Relaxed structures: CsRbPdCl6

One point defect at a time was put into CsRbPdCl6: Cl vacancy; Rb vacancy; Cu interstitial. The perfect cell has 36 atoms. Its lattice was held, and the atoms relaxed.

CsRbPdCl6 (F-43m), relaxed in r2SCAN (VASP):
{"group": "F-43m", "cell": {"a": 10.13}, "sites": [["Cl", "24f", 0, 0, 0.2305], ["Cs", "4d", 0.25, 0.25, 0.75], ["Pd", "4a", 0, 0, 0], ["Rb", "4c", 0.25, 0.25, 0.25]]}

A neutral Cl vacancy in CsRbPdCl6 (F-43m), 36-atom cell, spin-polarized, relaxed in r2SCAN (VASP):
{"group": "Cmm2", "cell": {"a": 14.326, "b": 14.326, "c": 10.13}, "sites": [["Cl", "2a", 0, 0, 0.2294], ["Cl", "2a", 0, 0, 0.7685], ["Cl", "2b", 0, 0.5, 0.7525], ["Cl", "4c", 0.25, 0.25, 0.2673], ["Cl", "4c", 0.25, 0.25, 0.7282], ["Cl", "8f", 0.1139, 0.3851, 0.0122], ["Cl", "8f", 0.1154, 0.115, 0.9985], ["Cl", "8f", 0.1343, 0.3649, 0.4972], ["Cl", "8f", 0.1348, 0.1347, 0.499], ["Cs", "4d", 0.2476, 0, 0.2501], ["Cs", "4e", 0, 0.253, 0.7529], ["Pd", "2a", 0, 0, 0.9982], ["Pd", "2b", 0, 0.5, 0.9962], ["Pd", "4c", 0.25, 0.25, 0.4976], ["Rb", "4d", 0.2452, 0.5, 0.7537], ["Rb", "4e", 0, 0.2415, 0.248]]}

A neutral Cl vacancy in CsRbPdCl6 (F-43m), 36-atom cell, spin-polarized, relaxed in PBEsol (GPAW):
{"group": "Cmm2", "cell": {"a": 14.142, "b": 14.142, "c": 10.0}, "sites": [["Cl", "2a", 0, 0, 0.231], ["Cl", "2a", 0, 0, 0.7668], ["Cl", "2b", 0, 0.5, 0.7515], ["Cl", "4c", 0.25, 0.25, 0.2656], ["Cl", "4c", 0.25, 0.25, 0.7298], ["Cl", "8f", 0.1146, 0.3844, 0.0122], ["Cl", "8f", 0.1162, 0.1158, 0.9985], ["Cl", "8f", 0.1334, 0.3658, 0.4975], ["Cl", "8f", 0.134, 0.1339, 0.499], ["Cs", "4d", 0.2474, 0, 0.2503], ["Cs", "4e", 0, 0.2529, 0.7529], ["Pd", "2a", 0, 0, 0.9983], ["Pd", "2b", 0, 0.5, 0.9958], ["Pd", "4c", 0.25, 0.25, 0.4977], ["Rb", "4d", 0.2456, 0.5, 0.7536], ["Rb", "4e", 0, 0.2418, 0.2482]]}

A neutral Rb vacancy in CsRbPdCl6 (F-43m), 36-atom cell, spin-polarized, relaxed in r2SCAN (VASP):
{"group": "P-43m", "cell": {"a": 10.13}, "sites": [["Cl", "12i", 0.0239, 0.2547, 0.7453], ["Cl", "12i", 0.2523, 0.2523, 0.5159], ["Cs", "1b", 0.5, 0.5, 0.5], ["Cs", "3d", 0, 0, 0.5], ["Pd", "4e", 0.2532, 0.2532, 0.7468], ["Rb", "3c", 0, 0.5, 0.5]]}

A neutral Rb vacancy in CsRbPdCl6 (F-43m), 36-atom cell, spin-polarized, relaxed in PBEsol (GPAW):
{"group": "P-43m", "cell": {"a": 10.0}, "sites": [["Cl", "12i", 0.0223, 0.2548, 0.7452], ["Cl", "12i", 0.2523, 0.2523, 0.5143], ["Cs", "1b", 0.5, 0.5, 0.5], ["Cs", "3d", 0, 0, 0.5], ["Pd", "4e", 0.2533, 0.2533, 0.7467], ["Rb", "3c", 0, 0.5, 0.5]]}

A neutral Cu interstitial in CsRbPdCl6 (F-43m), 36-atom cell, spin-polarized, relaxed in r2SCAN (VASP):
{"group": "P-42m", "cell": {"a": 10.13, "c": 10.13}, "sites": [["Cl", "2g", 0, 0, 0.2304], ["Cl", "2h", 0.5, 0.5, 0.2801], ["Cl", "4i", 0, 0.2303, 0], ["Cl", "4j", 0.2368, 0.5, 0.5], ["Cl", "4k", 0, 0.2697, 0.5], ["Cl", "4l", 0.2705, 0.5, 0], ["Cl", "4m", 0, 0.5, 0.2697], ["Cs", "4n", 0.2494, 0.2494, 0.7531], ["Cu", "1b", 0.5, 0.5, 0.5], ["Pd", "1a", 0, 0, 0], ["Pd", "1d", 0.5, 0.5, 0], ["Pd", "2f", 0, 0.5, 0.5], ["Rb", "4n", 0.2488, 0.2488, 0.244]]}

A neutral Cu interstitial in CsRbPdCl6 (F-43m), 36-atom cell, spin-polarized, relaxed in PBEsol (GPAW):
{"group": "P-42m", "cell": {"a": 10.0, "c": 10.0}, "sites": [["Cl", "2g", 0, 0, 0.232], ["Cl", "2h", 0.5, 0.5, 0.2762], ["Cl", "4i", 0, 0.232, 0], ["Cl", "4j", 0.2393, 0.5, 0.5], ["Cl", "4k", 0, 0.2681, 0.5], ["Cl", "4l", 0.2689, 0.5, 0], ["Cl", "4m", 0, 0.5, 0.2681], ["Cs", "4n", 0.2494, 0.2494, 0.7533], ["Cu", "1b", 0.5, 0.5, 0.5], ["Pd", "1a", 0, 0, 0], ["Pd", "1d", 0.5, 0.5, 0], ["Pd", "2f", 0, 0.5, 0.5], ["Rb", "4n", 0.2487, 0.2487, 0.2435]]}
